Relaxed structures: HfSTe

One point defect at a time was put into a sheet of strained HfSTe: Hf vacancy; Te vacancy. The perfect cell has 36 atoms. Its lattice was held, and the atoms relaxed.

A sheet of HfSTe, under +2.4% of biaxial strain in its plane, relaxed in PBEsol (GPAW):
36
Lattice="11.4631 6.6182 0 -11.4631 6.6182 0 0 0 16.2348" pbc="T T F"
S 0 0 6.559
S -5.732 3.309 6.559
S -1.911 3.309 6.559
S 1.911 3.309 6.559
S 5.732 3.309 6.559
S -7.642 6.618 6.559
S -3.821 6.618 6.559
S 0 6.618 6.559
S 3.821 6.618 6.559
S 7.642 6.618 6.559
S -1.911 9.927 6.559
S 1.911 9.927 6.559
Hf -3.821 2.206 7.817
Hf 0 2.206 7.817
Hf 3.821 2.206 7.817
Hf -9.553 5.515 7.817
Hf -5.732 5.515 7.817
Hf -1.911 5.515 7.817
Hf 1.911 5.515 7.817
Hf 5.732 5.515 7.817
Hf 9.553 5.515 7.817
Hf -3.821 8.824 7.817
Hf 0 8.824 7.817
Hf 3.821 8.824 7.817
Te -1.911 1.103 9.682
Te 1.911 1.103 9.682
Te -7.642 4.412 9.682
Te -3.821 4.412 9.682
Te 0 4.412 9.682
Te 3.821 4.412 9.682
Te 7.642 4.412 9.682
Te -5.732 7.721 9.682
Te -1.911 7.721 9.682
Te 1.911 7.721 9.682
Te 5.732 7.721 9.682
Te 0 11.03 9.682

A neutral Hf vacancy in a sheet of HfSTe, under +2.4% of biaxial strain in its plane, 36-atom cell, relaxed in PBEsol (GPAW):
35
Lattice="11.4631 6.6182 0 -11.4631 6.6182 0 0 0 16.2348" pbc="T T F"
S -2.143 3.443 6.403
S 2.143 3.443 6.403
S 0 12.968 6.403
S -7.652 6.624 6.568
S 0 6.607 6.568
S 7.652 6.624 6.568
S -3.891 6.669 6.631
S 3.891 6.669 6.631
S -1.919 9.842 6.631
S 1.919 9.842 6.631
S -5.653 9.963 6.631
S 5.653 9.963 6.631
Hf -3.768 2.276 7.726
Hf 3.768 2.276 7.726
Hf -1.945 5.435 7.726
Hf 1.945 5.435 7.726
Hf -1.823 12.144 7.726
Hf 1.823 12.144 7.726
Hf -5.782 5.545 7.869
Hf 5.782 5.545 7.869
Hf -3.821 8.824 7.935
Hf 0 8.766 7.869
Hf 3.821 8.824 7.935
Te -1.75 1.196 9.575
Te 1.75 1.196 9.575
Te 0 4.227 9.575
Te -3.816 4.409 9.699
Te 3.816 4.409 9.699
Te 0 11.036 9.699
Te -7.723 4.485 9.756
Te 7.723 4.485 9.756
Te -1.888 7.615 9.756
Te 1.888 7.615 9.756
Te -5.835 7.755 9.756
Te 5.835 7.755 9.756

A neutral Te vacancy in a sheet of HfSTe, under +2.4% of biaxial strain in its plane, 36-atom cell, relaxed in PBEsol (GPAW):
35
Lattice="11.4631 6.6182 0 -11.4631 6.6182 0 0 0 16.2348" pbc="T T F"
S -2.065 3.398 6.439
S 5.886 3.398 6.439
S 1.911 9.749 6.439
S -3.856 6.649 6.56
S -0.009 6.573 6.56
S 3.83 6.573 6.56
S 7.677 6.649 6.56
S -1.867 9.942 6.56
S 5.688 9.942 6.56
S 0.109 0.063 6.691
S 1.911 3.183 6.691
S -7.751 6.681 6.691
Hf -0.281 2.369 7.67
Hf 4.102 2.369 7.67
Hf 1.911 11.808 7.67
Hf -5.758 5.531 7.83
Hf 1.911 5.484 7.83
Hf 9.579 5.531 7.83
Hf -1.994 5.582 7.857
Hf 5.815 5.582 7.857
Hf -0.016 8.719 7.857
Hf 3.837 8.719 7.857
Hf -3.722 8.863 7.857
Hf 7.543 8.863 7.857
Te -1.86 1.158 9.661
Te -0.022 4.341 9.661
Te 3.843 4.341 9.661
Te -3.882 4.447 9.716
Te 7.703 4.447 9.716
Te 1.911 7.651 9.716
Te -5.782 7.776 9.661
Te 0.073 11.047 9.661
Te 3.748 11.047 9.661
Te -1.911 7.721 9.761
Te 5.732 7.721 9.761
